Relaxed structures from a DFT study of W on Ge's site in GeSi (F-43m); ordered model, neutral

They can include metastable forms, forms that only their symmetry keeps from distorting, and reference structures, such as a clean host or a free molecule. Many lattices were held, and may come from another functional.

A supercell with the defect (31 Ge, 32 Si and 1 W atoms, net moment 2 μB), relaxed in r2SCAN:
64
Lattice="0 11.1066 0 -11.1066 0 0 0 0 11.1066" pbc="T T T"
Ge -2.788 2.786 0.005
Ge -5.553 5.551 0
Ge 0 5.551 0
Ge -8.318 8.315 0.005
Ge -5.553 11.104 0
W 0 11.104 0
Si -9.697 1.406 1.409
Si -4.167 1.386 1.388
Si -6.936 4.168 1.39
Si -1.388 4.165 1.388
Si -9.718 6.937 1.388
Si -4.171 6.933 1.39
Si -6.939 9.716 1.388
Si -1.408 9.695 1.409
Ge -2.788 0.003 2.788
Ge -5.553 2.774 2.776
Ge -0.005 2.786 2.788
Ge -8.33 5.551 2.777
Ge -2.776 5.55 2.776
Ge -11.101 8.315 2.788
Ge -5.553 8.328 2.776
Ge -8.318 11.099 2.789
Si -6.936 1.388 4.171
Si -1.388 1.386 4.167
Si -9.716 4.168 4.171
Si -4.165 4.163 4.165
Si -6.941 6.939 4.165
Si -1.39 6.933 4.171
Si -9.718 9.716 4.167
Si -4.171 9.714 4.171
Ge -8.33 2.774 5.554
Ge -2.776 2.774 5.553
Ge -5.553 5.551 5.553
Ge 0 5.551 5.553
Ge -8.33 8.328 5.553
Ge -2.776 8.328 5.554
Ge -5.553 11.105 5.553
Ge 0 11.104 5.553
Si -9.718 1.386 6.939
Si -4.171 1.388 6.936
Si -6.941 4.163 6.941
Si -1.39 4.168 6.936
Si -9.716 6.933 6.936
Si -4.165 6.939 6.941
Si -6.936 9.714 6.936
Si -1.388 9.716 6.939
Ge -8.318 0.003 8.318
Ge -11.101 2.786 8.318
Ge -5.554 2.774 8.33
Ge -8.33 5.551 8.33
Ge -2.776 5.551 8.33
Ge -5.553 8.328 8.33
Ge -0.005 8.315 8.318
Ge -2.788 11.099 8.318
Si -6.939 1.386 9.718
Si -1.409 1.406 9.698
Si -9.718 4.165 9.718
Si -4.171 4.168 9.716
Si -6.936 6.933 9.716
Si -1.388 6.937 9.718
Si -9.698 9.695 9.698
Si -4.167 9.716 9.718
Ge -8.318 2.786 11.101
Ge -2.788 8.315 11.101

A supercell with the defect (107 Ge, 108 Si and 1 W atoms, net moment 2 μB), relaxed in r2SCAN:
216
Lattice="0 16.6599 0 -16.6599 0 0 0 0 16.6599" pbc="T T T"
Ge -11.106 0 0
Ge -5.553 0 0
W 0 0 0
Ge -8.33 2.777 0
Ge -2.789 2.79 0.005
Ge -5.558 5.559 0.001
Ge 0 5.554 0
Ge -13.883 8.33 0
Ge -8.33 8.33 0
Ge -2.777 8.33 0
Ge -11.101 11.102 0.001
Ge 0 11.107 0
Ge -13.87 13.87 0.005
Ge -8.33 13.883 0
Si -15.251 1.409 1.409
Si -9.718 1.388 1.389
Si -4.168 1.389 1.39
Si -12.486 4.174 1.39
Si -6.943 4.165 1.389
Si -1.39 4.168 1.39
Si -15.272 6.942 1.389
Si -9.716 6.944 1.39
Si -4.166 6.942 1.389
Si -12.494 9.717 1.389
Si -6.944 9.716 1.39
Si -1.389 9.718 1.389
Si -15.271 12.491 1.39
Si -9.717 12.494 1.389
Si -4.174 12.485 1.39
Si -12.492 15.27 1.39
Si -6.942 15.271 1.389
Si -1.409 15.25 1.409
Ge -8.33 0 2.777
Ge -2.789 0.005 2.789
Ge -11.105 2.777 2.777
Ge -5.554 2.778 2.777
Ge -0.005 2.79 2.789
Ge -13.883 5.555 2.777
Ge -8.33 5.554 2.777
Ge -2.777 5.555 2.777
Ge -11.106 8.33 2.777
Ge -5.553 8.33 2.777
Ge 0 8.33 2.777
Ge -13.882 11.105 2.777
Ge -8.33 11.106 2.777
Ge -2.777 11.106 2.777
Ge -16.655 13.87 2.789
Ge -11.105 13.883 2.777
Ge -5.554 13.883 2.777
Ge -13.87 16.655 2.789
Si -12.486 1.389 4.174
Si -6.943 1.388 4.166
Si -1.39 1.389 4.168
Si -15.271 4.174 4.174
Si -9.718 4.165 4.166
Si -4.165 4.164 4.165
Si -12.495 6.941 4.166
Si -6.942 6.941 4.166
Si -1.389 6.942 4.166
Si -15.271 9.717 4.166
Si -9.719 9.718 4.166
Si -4.166 9.718 4.166
Si -12.496 12.495 4.165
Si -6.942 12.494 4.166
Si -1.39 12.485 4.174
Si -15.271 15.27 4.168
Si -9.717 15.271 4.166
Si -4.174 15.27 4.174
Ge -11.101 -0.001 5.558
Ge -5.558 0.002 5.558
Ge 0 0 5.553
Ge -13.883 2.777 5.554
Ge -8.33 2.778 5.553
Ge -2.777 2.778 5.554
Ge -11.106 5.554 5.553
Ge -5.553 5.553 5.553
Ge -0.001 5.559 5.558
Ge -13.882 8.33 5.553
Ge -8.33 8.33 5.553
Ge -2.777 8.33 5.553
Ge -16.658 11.102 5.558
Ge -11.107 11.107 5.553
Ge -5.553 11.107 5.553
Ge -13.882 13.883 5.554
Ge -8.33 13.883 5.553
Ge -2.777 13.883 5.554
Si -15.272 1.388 6.942
Si -9.716 1.389 6.944
Si -4.166 1.388 6.943
Si -12.495 4.165 6.942
Si -6.942 4.165 6.942
Si -1.389 4.165 6.943
Si -15.271 6.944 6.944
Si -9.718 6.941 6.942
Si -4.166 6.941 6.942
Si -12.495 9.718 6.942
Si -6.942 9.718 6.942
Si -1.39 9.716 6.944
Si -15.271 12.494 6.943
Si -9.719 12.494 6.942
Si -4.166 12.494 6.942
Si -12.494 15.271 6.943
Si -6.944 15.27 6.944
Si -1.389 15.271 6.942
Ge -13.883 0 8.33
Ge -8.33 0 8.33
Ge -2.777 0 8.33
Ge -11.106 2.778 8.33
Ge -5.553 2.778 8.33
Ge 0 2.777 8.33
Ge -13.882 5.554 8.33
Ge -8.33 5.554 8.33
Ge -2.777 5.554 8.33
Ge -11.106 8.33 8.33
Ge -5.553 8.33 8.33
Ge 0 8.33 8.33
Ge -13.882 11.106 8.33
Ge -8.33 11.107 8.33
Ge -2.777 11.106 8.33
Ge -11.106 13.883 8.33
Ge -5.553 13.883 8.33
Ge 0 13.883 8.33
Si -12.494 1.388 9.717
Si -6.944 1.389 9.716
Si -1.389 1.388 9.718
Si -15.271 4.165 9.717
Si -9.719 4.165 9.719
Si -4.166 4.165 9.718
Si -12.495 6.941 9.719
Si -6.942 6.941 9.718
Si -1.39 6.944 9.716
Si -15.271 9.716 9.716
Si -9.718 9.718 9.718
Si -4.166 9.718 9.719
Si -12.495 12.494 9.718
Si -6.942 12.494 9.719
Si -1.389 12.494 9.717
Si -15.272 15.271 9.718
Si -9.716 15.27 9.716
Si -4.166 15.271 9.717
Ge -11.101 0.002 11.101
Ge -5.558 -0.001 11.101
Ge 0 0 11.106
Ge -13.882 2.778 11.105
Ge -8.33 2.778 11.106
Ge -2.777 2.777 11.105
Ge -16.658 5.559 11.101
Ge -11.107 5.553 11.107
Ge -5.553 5.554 11.106
Ge -13.882 8.33 11.106
Ge -8.33 8.33 11.106
Ge -2.777 8.33 11.106
Ge -11.106 11.107 11.106
Ge -5.553 11.107 11.107
Ge -0.001 11.102 11.101
Ge -13.883 13.883 11.105
Ge -8.33 13.883 11.106
Ge -2.777 13.883 11.105
Si -15.271 1.389 12.492
Si -9.717 1.388 12.494
Si -4.174 1.389 12.486
Si -12.496 4.164 12.496
Si -6.942 4.165 12.495
Si -1.39 4.174 12.486
Si -15.271 6.942 12.494
Si -9.719 6.941 12.495
Si -4.166 6.941 12.495
Si -12.495 9.718 12.495
Si -6.942 9.718 12.495
Si -1.389 9.717 12.494
Si -15.271 12.485 12.486
Si -9.718 12.494 12.495
Si -4.165 12.495 12.496
Si -12.486 15.27 12.486
Si -6.943 15.271 12.494
Si -1.39 15.27 12.492
Ge -13.87 0.005 13.87
Ge -8.33 0 13.883
Ge -16.655 2.79 13.87
Ge -11.105 2.778 13.882
Ge -5.554 2.777 13.883
Ge -13.882 5.555 13.882
Ge -8.33 5.554 13.882
Ge -2.777 5.555 13.883
Ge -11.106 8.33 13.882
Ge -5.553 8.33 13.882
Ge 0 8.33 13.883
Ge -13.883 11.106 13.883
Ge -8.33 11.106 13.882
Ge -2.777 11.105 13.882
Ge -11.105 13.883 13.883
Ge -5.554 13.883 13.882
Ge -0.005 13.87 13.87
Ge -2.789 16.655 13.87
Si -12.492 1.389 15.271
Si -6.942 1.388 15.272
Si -1.409 1.409 15.251
Si -15.271 4.168 15.271
Si -9.717 4.165 15.271
Si -4.174 4.174 15.271
Si -12.494 6.942 15.271
Si -6.944 6.944 15.271
Si -1.389 6.942 15.272
Si -15.272 9.718 15.272
Si -9.716 9.716 15.271
Si -4.166 9.717 15.271
Si -12.486 12.485 15.271
Si -6.943 12.494 15.271
Si -1.39 12.491 15.271
Si -15.251 15.25 15.251
Si -9.718 15.271 15.272
Si -4.168 15.27 15.271
Ge -13.87 2.79 16.655
Ge -11.101 5.559 16.658
Ge -5.558 11.102 16.658
Ge -2.789 13.87 16.655

A supercell with the defect (31 Ge, 32 Si and 1 W atoms, net moment 2 μB), relaxed in HSE06 with r2SCAN's correction to the forces for the k-mesh:
64
Lattice="0 11.0927 0 -11.0927 0 0 0 0 11.0927" pbc="T T T"
Ge -5.546 0.001 0
W 0 -0.001 0
Ge -2.784 2.785 0.006
Ge -5.545 5.547 -0.001
Ge 0 5.547 0
Ge -8.308 8.308 0.006
Si -9.684 1.408 1.408
Si -4.163 1.385 1.388
Si -6.928 4.165 1.388
Si -1.388 4.161 1.388
Si -9.707 6.929 1.388
Si -4.166 6.926 1.389
Si -6.932 9.705 1.388
Si -1.411 9.681 1.411
Ge -2.784 0.005 2.784
Ge -5.545 2.774 2.772
Ge -0.006 2.785 2.784
Ge -8.318 5.547 2.772
Ge -2.772 5.547 2.772
Ge -11.087 8.308 2.785
Ge -5.545 8.32 2.772
Ge -8.307 11.087 2.785
Si -6.928 1.388 4.166
Si -1.388 1.385 4.163
Si -9.704 4.165 4.166
Si -4.161 4.159 4.161
Si -6.934 6.932 4.161
Si -1.389 6.926 4.166
Si -9.707 9.705 4.163
Si -4.166 9.704 4.166
Ge -5.545 0.001 5.545
Ge 0 0.001 5.546
Ge -8.319 2.774 5.546
Ge -2.772 2.774 5.545
Ge -5.546 5.547 5.546
Ge 0.001 5.547 5.545
Ge -8.318 8.321 5.545
Ge -2.772 8.32 5.545
Si -9.707 1.386 6.931
Si -4.166 1.388 6.928
Si -6.934 4.159 6.934
Si -1.388 4.165 6.928
Si -9.704 6.927 6.928
Si -4.161 6.932 6.934
Si -6.928 9.704 6.928
Si -1.388 9.705 6.931
Ge -8.306 0.007 8.306
Ge -11.086 2.786 8.306
Ge -5.546 2.774 8.319
Ge -8.319 5.547 8.319
Ge -2.772 5.547 8.318
Ge -5.545 8.321 8.319
Ge -0.006 8.308 8.307
Ge -2.785 11.087 8.307
Si -6.931 1.386 9.707
Si -1.408 1.408 9.684
Si -9.707 4.161 9.707
Si -4.166 4.165 9.704
Si -6.928 6.927 9.704
Si -1.388 6.929 9.707
Si -9.684 9.684 9.684
Si -4.163 9.705 9.707
Ge -8.306 2.786 11.086
Ge -2.785 8.308 11.087

A supercell with the defect (31 Ge, 32 Si and 1 W atoms, net moment 2 μB), relaxed in PBEsol with r2SCAN's correction to the forces for the k-mesh:
64
Lattice="0 11.1205 0 -11.1205 0 0 0 0 11.1205" pbc="T T T"
W 0 0 0
Ge -2.788 2.791 0.006
Ge -5.56 5.56 0
Ge -8.328 8.332 0.006
Si -9.723 1.397 1.401
Si -4.173 1.39 1.39
Si -6.946 4.174 1.396
Si -1.389 4.173 1.389
Si -9.73 6.947 1.39
Si -4.175 6.946 1.394
Si -6.947 9.731 1.389
Si -1.398 9.721 1.398
Ge -2.789 0.009 2.789
Ge -5.559 2.779 2.78
Ge -0.006 2.791 2.788
Ge -8.341 5.561 2.781
Ge -2.779 5.559 2.779
Ge -11.111 8.331 2.79
Ge -5.561 8.341 2.779
Ge -8.328 11.114 2.788
Si -6.946 1.392 4.177
Si -1.39 1.39 4.173
Si -9.729 4.174 4.177
Si -4.171 4.17 4.171
Si -6.951 6.95 4.171
Si -1.394 6.946 4.175
Si -9.73 9.731 4.173
Si -4.175 9.727 4.175
Ge -11.119 0.002 5.559
Ge -5.56 0 5.56
Ge -8.34 2.781 5.561
Ge -2.78 2.779 5.559
Ge -5.56 5.561 5.56
Ge 0 5.56 5.56
Ge -8.341 8.34 5.559
Ge -2.779 8.341 5.561
Si -9.731 1.39 6.949
Si -4.177 1.392 6.946
Si -1.396 4.174 6.947
Si -9.729 6.944 6.946
Si -6.947 9.725 6.947
Si -1.389 9.731 6.947
Si -6.951 4.17 6.951
Si -4.171 6.949 6.951
Ge -8.331 0.005 8.331
Ge -11.115 2.79 8.331
Ge -5.561 2.781 8.34
Ge -8.34 5.56 8.34
Ge -2.781 5.561 8.341
Ge -5.559 8.34 8.341
Ge -0.006 8.332 8.329
Ge -2.788 11.114 8.328
Si -6.949 1.39 9.731
Si -1.401 1.396 9.723
Si -9.731 4.171 9.731
Si -4.177 4.174 9.729
Si -6.946 6.944 9.729
Si -1.39 6.947 9.73
Si -9.723 9.719 9.723
Si -4.173 9.731 9.73
Ge -5.559 0.002 11.119
Ge -8.331 2.79 11.115
Ge -11.119 5.562 11.119
Ge -2.79 8.331 11.111
